Relaxed structures: Sc2TiZnN

In Sc2TiZnN, every Ti atom was replaced by V, Zr or Hf. Each began in the structure of Sc2TiZnN, and the atoms and the lattice relaxed within its symmetry.

Sc2TiZnN (P4/mmm), relaxed in N12 (VASP):
{"group": "P4/mmm", "cell": {"a": 4.324, "c": 4.111}, "sites": [["N", "1b", 0, 0, 0.5], ["Sc", "2e", 0, 0.5, 0.5], ["Ti", "1a", 0, 0, 0], ["Zn", "1c", 0.5, 0.5, 0]]}

Sc2VZnN (P4/mmm), spin-polarized, relaxed in PBEsol (our DFT code):
{"group": "P4/mmm", "cell": {"a": 4.381, "c": 3.869}, "sites": [["N", "1b", 0, 0, 0.5], ["Sc", "2e", 0, 0.5, 0.5], ["V", "1a", 0, 0, 0], ["Zn", "1c", 0.5, 0.5, 0]]}

Sc2VZnN (P4/mmm), spin-polarized, relaxed in N12 (VASP):
{"group": "P4/mmm", "cell": {"a": 4.377, "c": 3.873}, "sites": [["N", "1b", 0, 0, 0.5], ["Sc", "2e", 0, 0.5, 0.5], ["V", "1a", 0, 0, 0], ["Zn", "1c", 0.5, 0.5, 0]]}

Sc2ZrZnN (P4/mmm), relaxed in PBEsol (our DFT code):
{"group": "P4/mmm", "cell": {"a": 4.33, "c": 4.419}, "sites": [["N", "1b", 0, 0, 0.5], ["Sc", "2e", 0, 0.5, 0.5], ["Zn", "1c", 0.5, 0.5, 0], ["Zr", "1a", 0, 0, 0]]}

Sc2ZrZnN (P4/mmm), relaxed in N12 (VASP):
{"group": "P4/mmm", "cell": {"a": 4.332, "c": 4.42}, "sites": [["N", "1b", 0, 0, 0.5], ["Sc", "2e", 0, 0.5, 0.5], ["Zn", "1c", 0.5, 0.5, 0], ["Zr", "1a", 0, 0, 0]]}

Sc2HfZnN (P4/mmm), relaxed in PBEsol (our DFT code):
{"group": "P4/mmm", "cell": {"a": 4.326, "c": 4.363}, "sites": [["Hf", "1a", 0, 0, 0], ["N", "1b", 0, 0, 0.5], ["Sc", "2e", 0, 0.5, 0.5], ["Zn", "1c", 0.5, 0.5, 0]]}

Sc2HfZnN (P4/mmm), relaxed in N12 (VASP):
{"group": "P4/mmm", "cell": {"a": 4.329, "c": 4.347}, "sites": [["Hf", "1a", 0, 0, 0], ["N", "1b", 0, 0, 0.5], ["Sc", "2e", 0, 0.5, 0.5], ["Zn", "1c", 0.5, 0.5, 0]]}

Sc2HfZnN (P4/mmm), held on the lattice of Sc2TiZnN, relaxed in r2SCAN (our DFT code):
{"group": "P4/mmm", "cell": {"a": 4.356, "c": 4.137}, "sites": [["Hf", "1a", 0, 0, 0], ["N", "1b", 0, 0, 0.5], ["Sc", "2e", 0, 0.5, 0.5], ["Zn", "1c", 0.5, 0.5, 0]]}

Sc2HfZnN (P4/mmm), held on the lattice of Sc2TiZnN, relaxed in PBEsol (our DFT code):
{"group": "P4/mmm", "cell": {"a": 4.324, "c": 4.106}, "sites": [["Hf", "1a", 0, 0, 0], ["N", "1b", 0, 0, 0.5], ["Sc", "2e", 0, 0.5, 0.5], ["Zn", "1c", 0.5, 0.5, 0]]}

Sc2HfZnN (P4/mmm), held on the lattice of Sc2TiZnN, relaxed in N12 (VASP):
{"group": "P4/mmm", "cell": {"a": 4.324, "c": 4.111}, "sites": [["Hf", "1a", 0, 0, 0], ["N", "1b", 0, 0, 0.5], ["Sc", "2e", 0, 0.5, 0.5], ["Zn", "1c", 0.5, 0.5, 0]]}
